Relaxed structures: FeIr4

In FeIr4, a fraction x of the Ir atoms was replaced by Rh. Every composition used one cell of 5 atoms with 4 of these sites, and the atoms and the lattice relaxed.

FeIr4 (I4/m), spin-polarized, not the ground state, relaxed in PBEsol (our DFT code):
{"group": "I4/m", "cell": {"a": 5.97, "c": 3.791}, "sites": [["Fe", "2a", 0, 0, 0], ["Ir", "8h", 0.1028, 0.7018, 0.5]]}

FeIr4 (I4/m), spin-polarized, not the ground state, relaxed in SOGGA (VASP):
{"group": "I4/m", "cell": {"a": 5.955, "c": 3.781}, "sites": [["Fe", "2a", 0, 0, 0], ["Ir", "8h", 0.1028, 0.7018, 0.5]]}

FeIr4 (I4/m), spin-polarized, not the ground state, relaxed in HSE06 (our DFT code):
{"group": "I4/m", "cell": {"a": 6.002, "c": 3.844}, "sites": [["Fe", "2a", 0, 0, 0], ["Ir", "8h", 0.1028, 0.6962, 0.5]]}

FeIr4 (I4/m), spin-polarized, not the ground state, relaxed in HISS (our DFT code):
{"group": "I4/m", "cell": {"a": 5.982, "c": 3.84}, "sites": [["Fe", "2a", 0, 0, 0], ["Ir", "8h", 0.1027, 0.6951, 0.5]]}

FeIr4 (I4/m), spin-polarized, not the ground state, relaxed in BLYP (SIESTA):
{"group": "I4/m", "cell": {"a": 6.139, "c": 3.92}, "sites": [["Fe", "2a", 0, 0, 0], ["Ir", "8h", 0.1043, 0.7002, 0.5]]}

FeIr3Rh (Cm), spin-polarized, not the ground state, relaxed in PBEsol (our DFT code):
{"group": "Cm", "cell": {"a": 8.403, "b": 3.782, "c": 5.952, "beta": 134.85}, "sites": [["Fe", "2a", 0.0007, 0, 0.9995], ["Ir", "2a", 0.1035, 0.5, 0.8053], ["Ir", "2a", 0.2967, 0.5, 0.3987], ["Ir", "2a", 0.3975, 0, 0.1978], ["Rh", "2a", 0.2017, 0, 0.5988]]}

FeIr3Rh (Cm), spin-polarized, not the ground state, relaxed in HSE06 (our DFT code):
{"group": "Cm", "cell": {"a": 8.464, "b": 3.833, "c": 5.976, "beta": 134.85}, "sites": [["Fe", "2a", 0, 0, 0.0013], ["Ir", "2a", 0.1937, 0, 0.7953], ["Ir", "2a", 0.3043, 0.5, 0.1998], ["Ir", "2a", 0.399, 0, 0.5985], ["Rh", "2a", 0.1029, 0.5, 0.4051]]}

FeIr2Rh2 (Cm), spin-polarized, not the ground state, relaxed in PBEsol (our DFT code):
{"group": "Cm", "cell": {"a": 8.4, "b": 3.773, "c": 5.94, "beta": 134.99}, "sites": [["Fe", "2a", 0.0019, 0, 0.0021], ["Ir", "2a", 0.2958, 0.5, 0.1938], ["Ir", "2a", 0.3985, 0, 0.5992], ["Rh", "2a", 0.1037, 0.5, 0.4023], ["Rh", "2a", 0.2, 0, 0.8026]]}

FeIr2Rh2 (Cm), spin-polarized, not the ground state, relaxed in SOGGA (VASP):
{"group": "Cm", "cell": {"a": 8.374, "b": 3.761, "c": 5.922, "beta": 134.99}, "sites": [["Fe", "2a", 0.0017, 0, 0.0019], ["Ir", "2a", 0.2961, 0.5, 0.1941], ["Ir", "2a", 0.3985, 0, 0.5993], ["Rh", "2a", 0.1035, 0.5, 0.4022], ["Rh", "2a", 0.2002, 0, 0.8026]]}

FeIr2Rh2 (Cm), spin-polarized, not the ground state, relaxed in HSE06 (our DFT code):
{"group": "Cm", "cell": {"a": 8.451, "b": 3.822, "c": 5.975, "beta": 134.97}, "sites": [["Fe", "2a", 0.4988, 0.5, 0.9977], ["Ir", "2a", 0.1017, 0.5, 0.4021], ["Ir", "2a", 0.3043, 0.5, 0.2047], ["Rh", "2a", 0.1969, 0, 0.8014], ["Rh", "2a", 0.3983, 0, 0.5941]]}

FeIr2Rh2 (Cm), spin-polarized, not the ground state, relaxed in HISS (our DFT code):
{"group": "Cm", "cell": {"a": 8.422, "b": 3.823, "c": 5.951, "beta": 134.95}, "sites": [["Fe", "2a", 0.4985, 0.5, 0.997], ["Ir", "2a", 0.1017, 0.5, 0.4027], ["Ir", "2a", 0.3055, 0.5, 0.2058], ["Rh", "2a", 0.1963, 0, 0.8012], ["Rh", "2a", 0.398, 0, 0.5933]]}

FeIr2Rh2 (Cm), spin-polarized, not the ground state, relaxed in BLYP (SIESTA):
{"group": "Cm", "cell": {"a": 8.649, "b": 3.9, "c": 6.113, "beta": 134.9}, "sites": [["Fe", "2a", 0.4994, 0.5, 0.9985], ["Ir", "2a", 0.1025, 0.5, 0.8059], ["Ir", "2a", 0.3011, 0.5, 0.4029], ["Rh", "2a", 0.2005, 0, 0.5954], ["Rh", "2a", 0.3964, 0, 0.1973]]}

FeIrRh3 (Cm), spin-polarized, not the ground state, relaxed in PBEsol (our DFT code):
{"group": "Cm", "cell": {"a": 8.362, "b": 3.769, "c": 5.92, "beta": 134.84}, "sites": [["Fe", "2a", 0.4989, 0.5, 0.9978], ["Ir", "2a", 0.1023, 0.5, 0.8034], ["Rh", "2a", 0.2035, 0, 0.6009], ["Rh", "2a", 0.2993, 0.5, 0.4013], ["Rh", "2a", 0.396, 0, 0.1966]]}

FeIrRh3 (Cm), spin-polarized, not the ground state, relaxed in HSE06 (our DFT code):
{"group": "Cm", "cell": {"a": 8.431, "b": 3.813, "c": 5.962, "beta": 134.89}, "sites": [["Fe", "2a", 0.0011, 0, 0.0011], ["Ir", "2a", 0.1953, 0, 0.5936], ["Rh", "2a", 0.1007, 0.5, 0.7992], ["Rh", "2a", 0.3053, 0.5, 0.4101], ["Rh", "2a", 0.3976, 0, 0.1959]]}

FeRh4 (I4/m), spin-polarized, not the ground state, relaxed in PBEsol (our DFT code):
{"group": "I4/m", "cell": {"a": 5.913, "c": 3.764}, "sites": [["Fe", "2a", 0, 0, 0], ["Rh", "8h", 0.1029, 0.7009, 0.5]]}

FeRh4 (I4/m), spin-polarized, not the ground state, relaxed in SOGGA (VASP):
{"group": "I4/m", "cell": {"a": 5.892, "c": 3.75}, "sites": [["Fe", "2a", 0, 0, 0], ["Rh", "8h", 0.1027, 0.7009, 0.5]]}

FeRh4 (I4/m), spin-polarized, not the ground state, relaxed in HSE06 (our DFT code):
{"group": "I4/m", "cell": {"a": 5.961, "c": 3.805}, "sites": [["Fe", "2a", 0, 0, 0], ["Rh", "8h", 0.1024, 0.6982, 0.5]]}

FeRh4 (I4/m), spin-polarized, not the ground state, relaxed in HISS (our DFT code) (doubtful):
{"group": "I4/m", "cell": {"a": 6.028, "c": 3.866}, "sites": [["Fe", "2a", 0, 0, 0], ["Rh", "8h", 0.0995, 0.6953, 0.5]]}
